Relaxed structures: In3Ga3P2As4

Biaxial strain was applied to In3Ga3P2As4 in the (11-20) plane. Positive strain is tensile. Indices refer to the conventional cell of the ordered crystal (P3m1). The atoms and the rest of the lattice relaxed, so that the only stress is the imposed one.

In3Ga3P2As4 (P3m1), relaxed in r2SCAN (VASP):
{"group": "P3m1", "cell": {"a": 4.102, "c": 20.33}, "sites": [["As", "1a", 0, 0, 0.2916], ["As", "1a", 0, 0, 0.6309], ["As", "1c", "2/3", "1/3", 0.1309], ["As", "1c", "2/3", "1/3", 0.4512], ["Ga", "1a", 0, 0, 0.17], ["Ga", "1c", "2/3", "1/3", 0.3306], ["Ga", "1c", "2/3", "1/3", 0.6701], ["In", "1a", 0, 0, 0.501], ["In", "1a", 0, 0, 0.8308], ["In", "1c", "2/3", "1/3", 0.0007], ["P", "1a", 0, 0, 0.9564], ["P", "1c", "2/3", "1/3", 0.7866]]}

In3Ga3P2As4 (P3m1), relaxed in SG4 (VASP):
{"group": "P3m1", "cell": {"a": 4.085, "c": 20.226}, "sites": [["As", "1a", 0, 0, 0.2914], ["As", "1a", 0, 0, 0.6314], ["As", "1c", "2/3", "1/3", 0.1308], ["As", "1c", "2/3", "1/3", 0.4511], ["Ga", "1a", 0, 0, 0.1696], ["Ga", "1c", "2/3", "1/3", 0.3302], ["Ga", "1c", "2/3", "1/3", 0.6703], ["In", "1a", 0, 0, 0.5015], ["In", "1a", 0, 0, 0.8309], ["In", "1c", "2/3", "1/3", 0.0004], ["P", "1a", 0, 0, 0.9564], ["P", "1c", "2/3", "1/3", 0.7869]]}

In3Ga3P2As4 (P3m1), +0.8% biaxial strain in the (11-20) plane, relaxed in r2SCAN (VASP):
{"group": "Cm", "cell": {"a": 7.161, "b": 4.083, "c": 20.487, "beta": 90.0}, "sites": [["As", "2a", 0.0011, 0, 0.7086], ["As", "2a", 0.0018, 0, 0.3692], ["As", "2a", 0.3312, 0, 0.5489], ["As", "2a", 0.3316, 0, 0.8692], ["Ga", "2a", 0.3333, 0, 0.6693], ["Ga", "2a", 0.3342, 0, 0.3297], ["Ga", "2a", 0.4992, 0.5, 0.8298], ["In", "2a", 0.0003, 0, 0.169], ["In", "2a", 0.3337, 0, 0.9993], ["In", "2a", 0.4997, 0.5, 0.4989], ["P", "2a", 0.0019, 0, 0.0437], ["P", "2a", 0.332, 0, 0.2135]]}

In3Ga3P2As4 (P3m1), +0.8% biaxial strain in the (11-20) plane, relaxed in PBEsol (VASP):
{"group": "Cm", "cell": {"a": 7.144, "b": 4.069, "c": 20.444, "beta": 90.0}, "sites": [["As", "2a", 0.0006, 0, 0.7088], ["As", "2a", 0.0019, 0, 0.3688], ["As", "2a", 0.3314, 0, 0.8696], ["As", "2a", 0.3317, 0, 0.5489], ["Ga", "2a", 0.3326, 0, 0.6696], ["Ga", "2a", 0.3338, 0, 0.3294], ["Ga", "2a", 0.4993, 0.5, 0.8304], ["In", "2a", 0.0003, 0, 0.1688], ["In", "2a", 0.001, 0, 0.4981], ["In", "2a", 0.3336, 0, 0.9995], ["P", "2a", 0.002, 0, 0.0438], ["P", "2a", 0.3318, 0, 0.2132]]}

In3Ga3P2As4 (P3m1), +0.8% biaxial strain in the (11-20) plane, relaxed in SG4 (VASP):
{"group": "Cm", "cell": {"a": 7.132, "b": 4.062, "c": 20.389, "beta": 90.0}, "sites": [["As", "2a", 0.0007, 0, 0.7088], ["As", "2a", 0.0019, 0, 0.3686], ["As", "2a", 0.3314, 0, 0.8695], ["As", "2a", 0.3316, 0, 0.5491], ["Ga", "2a", 0.3327, 0, 0.6698], ["Ga", "2a", 0.3338, 0, 0.3294], ["Ga", "2a", 0.4993, 0.5, 0.8304], ["In", "2a", 0.0002, 0, 0.1689], ["In", "2a", 0.0009, 0, 0.498], ["In", "2a", 0.3337, 0, 0.9995], ["P", "2a", 0.0022, 0, 0.0438], ["P", "2a", 0.3317, 0, 0.2132]]}

In3Ga3P2As4 (P3m1), +1.6% biaxial strain in the (11-20) plane, relaxed in r2SCAN (VASP):
{"group": "Cm", "cell": {"a": 7.217, "b": 4.065, "c": 20.65, "beta": 90.0}, "sites": [["As", "2a", 0.0022, 0, 0.7087], ["As", "2a", 0.0031, 0, 0.3693], ["As", "2a", 0.3295, 0, 0.5489], ["As", "2a", 0.3303, 0, 0.8694], ["Ga", "2a", 0.3336, 0, 0.6691], ["Ga", "2a", 0.3345, 0, 0.3295], ["Ga", "2a", 0.4988, 0.5, 0.8297], ["In", "2a", 0.0004, 0, 0.169], ["In", "2a", 0.3338, 0, 0.9992], ["In", "2a", 0.4995, 0.5, 0.4988], ["P", "2a", 0.0035, 0, 0.0439], ["P", "2a", 0.3307, 0, 0.2136]]}

In3Ga3P2As4 (P3m1), +1.6% biaxial strain in the (11-20) plane, relaxed in PBEsol (VASP):
{"group": "Cm", "cell": {"a": 7.201, "b": 4.049, "c": 20.607, "beta": 90.0}, "sites": [["As", "2a", 0.0019, 0, 0.7089], ["As", "2a", 0.0034, 0, 0.3689], ["As", "2a", 0.3298, 0, 0.8698], ["As", "2a", 0.3298, 0, 0.549], ["Ga", "2a", 0.3329, 0, 0.6694], ["Ga", "2a", 0.3343, 0, 0.3291], ["Ga", "2a", 0.4986, 0.5, 0.8303], ["In", "2a", 0.0005, 0, 0.1687], ["In", "2a", 0.0008, 0, 0.498], ["In", "2a", 0.3338, 0, 0.9995], ["P", "2a", 0.0038, 0, 0.044], ["P", "2a", 0.3305, 0, 0.2133]]}

In3Ga3P2As4 (P3m1), +1.6% biaxial strain in the (11-20) plane, relaxed in SG4 (VASP):
{"group": "Cm", "cell": {"a": 7.189, "b": 4.042, "c": 20.551, "beta": 90.0}, "sites": [["As", "2a", 0.002, 0, 0.709], ["As", "2a", 0.0035, 0, 0.3688], ["As", "2a", 0.3296, 0, 0.5492], ["As", "2a", 0.3297, 0, 0.8697], ["Ga", "2a", 0.3329, 0, 0.6696], ["Ga", "2a", 0.3343, 0, 0.3291], ["Ga", "2a", 0.4987, 0.5, 0.8303], ["In", "2a", 0.0004, 0, 0.1687], ["In", "2a", 0.0007, 0, 0.4979], ["In", "2a", 0.334, 0, 0.9995], ["P", "2a", 0.0041, 0, 0.044], ["P", "2a", 0.3303, 0, 0.2133]]}

In3Ga3P2As4 (P3m1), +2.4% biaxial strain in the (11-20) plane, relaxed in r2SCAN (VASP):
{"group": "Cm", "cell": {"a": 7.274, "b": 4.049, "c": 20.813, "beta": 90.0}, "sites": [["As", "2a", 0.0029, 0, 0.7087], ["As", "2a", 0.0041, 0, 0.3694], ["As", "2a", 0.3282, 0, 0.549], ["As", "2a", 0.3287, 0, 0.8695], ["Ga", "2a", 0.3336, 0, 0.669], ["Ga", "2a", 0.3348, 0, 0.3293], ["Ga", "2a", 0.4979, 0.5, 0.8295], ["In", "2a", 0.0009, 0, 0.1689], ["In", "2a", 0.334, 0, 0.9992], ["In", "2a", 0.4998, 0.5, 0.4987], ["P", "2a", 0.0051, 0, 0.0441], ["P", "2a", 0.3298, 0, 0.2137]]}

In3Ga3P2As4 (P3m1), +2.4% biaxial strain in the (11-20) plane, relaxed in PBEsol (VASP):
{"group": "Cm", "cell": {"a": 7.258, "b": 4.032, "c": 20.769, "beta": 90.0}, "sites": [["As", "2a", 0.003, 0, 0.709], ["As", "2a", 0.0045, 0, 0.369], ["As", "2a", 0.3282, 0, 0.549], ["As", "2a", 0.3285, 0, 0.87], ["Ga", "2a", 0.3331, 0, 0.6693], ["Ga", "2a", 0.3345, 0, 0.3289], ["Ga", "2a", 0.4982, 0.5, 0.8302], ["In", "2a", 0.0007, 0, 0.1686], ["In", "2a", 0.0008, 0, 0.4979], ["In", "2a", 0.3339, 0, 0.9995], ["P", "2a", 0.0053, 0, 0.0442], ["P", "2a", 0.3293, 0, 0.2134]]}

In3Ga3P2As4 (P3m1), +2.4% biaxial strain in the (11-20) plane, relaxed in SG4 (VASP):
{"group": "Cm", "cell": {"a": 7.245, "b": 4.023, "c": 20.712, "beta": 90.0}, "sites": [["As", "2a", 0.0032, 0, 0.7091], ["As", "2a", 0.0047, 0, 0.3688], ["As", "2a", 0.3279, 0, 0.5492], ["As", "2a", 0.3284, 0, 0.8699], ["Ga", "2a", 0.3331, 0, 0.6694], ["Ga", "2a", 0.3345, 0, 0.3289], ["Ga", "2a", 0.4983, 0.5, 0.8302], ["In", "2a", 0.0005, 0, 0.1687], ["In", "2a", 0.0006, 0, 0.4978], ["In", "2a", 0.3342, 0, 0.9994], ["P", "2a", 0.0057, 0, 0.0442], ["P", "2a", 0.329, 0, 0.2134]]}

In3Ga3P2As4 (P3m1), +2.4% biaxial strain in the (11-20) plane, other dimensions held, relaxed in r2SCAN (VASP):
{"group": "Cm", "cell": {"a": 7.274, "b": 4.101, "c": 20.813, "beta": 90.0}, "sites": [["As", "2a", 0.0016, 0, 0.7086], ["As", "2a", 0.0026, 0, 0.3692], ["As", "2a", 0.3302, 0, 0.5487], ["As", "2a", 0.3303, 0, 0.8695], ["Ga", "2a", 0.3332, 0, 0.669], ["Ga", "2a", 0.3343, 0, 0.3293], ["Ga", "2a", 0.4984, 0.5, 0.8297], ["In", "2a", 0.0007, 0, 0.1691], ["In", "2a", 0.3341, 0, 0.9995], ["In", "2a", 0.4999, 0.5, 0.499], ["P", "2a", 0.0035, 0, 0.044], ["P", "2a", 0.3312, 0, 0.2134]]}

In3Ga3P2As4 (P3m1), +2.4% biaxial strain in the (11-20) plane, other dimensions held, relaxed in PBEsol (VASP):
{"group": "Cm", "cell": {"a": 7.258, "b": 4.092, "c": 20.769, "beta": 90.0}, "sites": [["As", "2a", 0.0015, 0, 0.7089], ["As", "2a", 0.003, 0, 0.3689], ["As", "2a", 0.3302, 0, 0.8699], ["As", "2a", 0.3303, 0, 0.5487], ["Ga", "2a", 0.3328, 0, 0.6693], ["Ga", "2a", 0.3343, 0, 0.329], ["Ga", "2a", 0.4986, 0.5, 0.8303], ["In", "2a", 0.0005, 0, 0.1689], ["In", "2a", 0.0008, 0, 0.4982], ["In", "2a", 0.3337, 0, 0.9998], ["P", "2a", 0.0032, 0, 0.044], ["P", "2a", 0.331, 0, 0.2131]]}

In3Ga3P2As4 (P3m1), +2.4% biaxial strain in the (11-20) plane, other dimensions held, relaxed in SG4 (VASP):
{"group": "Cm", "cell": {"a": 7.245, "b": 4.085, "c": 20.712, "beta": 90.0}, "sites": [["As", "2a", 0.0017, 0, 0.7089], ["As", "2a", 0.003, 0, 0.3687], ["As", "2a", 0.3301, 0, 0.5489], ["As", "2a", 0.3302, 0, 0.8698], ["Ga", "2a", 0.3329, 0, 0.6695], ["Ga", "2a", 0.3342, 0, 0.329], ["Ga", "2a", 0.4987, 0.5, 0.8303], ["In", "2a", 0.0004, 0, 0.1689], ["In", "2a", 0.0008, 0, 0.4981], ["In", "2a", 0.3338, 0, 0.9998], ["P", "2a", 0.0034, 0, 0.044], ["P", "2a", 0.3308, 0, 0.2131]]}
